Relaxed structures: Pd

Superlattices of Pd and Ru were built with (111) interfaces. Each has n planes of Pd and then n of Ru, and n was varied. Each stands free: its atoms and lattice relaxed, so the two kinds of layer share one in-plane lattice. The two pure crystals are given unstrained, in the same structure.

RuPd (R-3m), 1 + 1 superlattice, relaxed in PBE (VASP):
{"group": "R-3m", "cell": {"a": 2.722, "c": 13.504}, "sites": [["Pd", "3b", 0, 0, 0.5], ["Ru", "3a", 0, 0, 0]]}

RuPd (R-3m), 1 + 1 superlattice, relaxed in PBEsol (Quantum ESPRESSO):
{"group": "R-3m", "cell": {"a": 2.69, "c": 13.321}, "sites": [["Pd", "3b", 0, 0, 0.5], ["Ru", "3a", 0, 0, 0]]}

RuPd (R-3m), 2 + 2 superlattice, relaxed in PBE (VASP):
{"group": "R-3m", "cell": {"a": 2.732, "c": 26.963}, "sites": [["Pd", "6c", 0, 0, 0.3769], ["Ru", "6c", 0, 0, 0.1288]]}

RuPd (P-3m1), 3 + 3 superlattice, relaxed in PBE (VASP):
{"group": "P-3m1", "cell": {"a": 2.727, "c": 13.502}, "sites": [["Pd", "1b", 0, 0, 0.5], ["Pd", "2d", "1/3", "2/3", 0.6735], ["Ru", "1a", 0, 0, 0], ["Ru", "2d", "1/3", "2/3", 0.1585]]}

Ru (Fm-3m), relaxed in PBE (VASP):
{"group": "Fm-3m", "cell": {"a": 3.809}, "sites": [["Ru", "4a", 0, 0, 0]]}
